Relaxed structures: SnBi

One point defect at a time was put into strained SnBi: Sn vacancy; Bi vacancy. The perfect cell has 32 atoms. Its lattice was held, and the atoms relaxed.

SnBi (Imm2), under +2.4% of biaxial strain in the (100) plane, relaxed in PBEsol:
{"group": "Imm2", "cell": {"a": 5.843, "b": 6.233, "c": 3.314}, "sites": [["Bi", "2b", 0, 0.5, 0.8146], ["Sn", "2a", 0, 0, 0.9354]]}

A neutral Sn vacancy in SnBi (Imm2), under +2.4% of biaxial strain in the (100) plane, 32-atom cell, relaxed in PBEsol:
{"group": "Imm2", "cell": {"a": 11.687, "b": 12.465, "c": 13.255}, "sites": [["Bi", "4c", 0.2326, 0, 0.0697], ["Bi", "4c", 0.2378, 0, 0.8291], ["Bi", "4c", 0.2435, 0, 0.3251], ["Bi", "4c", 0.2487, 0.5, 0.0747], ["Bi", "4d", 0, 0.2515, 0.9563], ["Bi", "4d", 0, 0.252, 0.7059], ["Bi", "4d", 0, 0.2533, 0.4547], ["Bi", "4d", 0, 0.2538, 0.2041], ["Sn", "2a", 0, 0, 0.2113], ["Sn", "2a", 0, 0, 0.475], ["Sn", "2a", 0, 0, 0.718], ["Sn", "2b", 0, 0.5, 0.2547], ["Sn", "2b", 0, 0.5, 0.507], ["Sn", "2b", 0, 0.5, 0.7455], ["Sn", "2b", 0, 0.5, 0.99], ["Sn", "8e", 0.2488, 0.2509, 0.8587], ["Sn", "8e", 0.2497, 0.2512, 0.6101]]}

A neutral Bi vacancy in SnBi (Imm2), under +2.4% of biaxial strain in the (100) plane, 32-atom cell, relaxed in PBEsol:
31
Lattice="-6.2326 -6.6276 -5.8433 -6.2326 6.6276 5.8433 -6.2326 6.6276 -5.8433" pbc="T T T"
Bi -12.336 2.287 -8.878
Bi -9.324 -2.651 -5.832
Sn -6.23 0.097 -5.832
Sn -12.442 0.205 -5.832
Bi -9.308 0.704 -5.832
Sn -12.387 3.391 -5.832
Bi -15.472 4.045 -5.832
Bi -9.285 3.999 -5.832
Bi -12.368 5.665 -3.246
Bi -6.131 2.265 -3.07
Sn -15.443 8.341 -3.127
Sn -9.23 8.442 -2.956
Sn -9.228 -1.426 -2.905
Sn -15.46 5.202 -2.916
Sn -9.252 5.153 -2.889
Bi -6.147 5.63 -2.897
Bi -12.336 2.287 -2.786
Bi -12.363 8.892 -2.751
Sn -9.21 1.713 -2.694
Bi -6.136 -0.963 -2.575
Sn -0.66 0.296 0.011
Sn -7.755 0.393 0.011
Bi -3.731 0.621 0.011
Sn -6.185 3.296 0.011
Sn -12.434 3.627 0.011
Bi -9.284 3.841 0.011
Bi -9.324 7.217 0.011
Sn -12.363 10.422 0.011
Sn -9.252 5.153 2.912
Bi -6.147 5.63 2.919
Sn -9.23 8.442 2.978
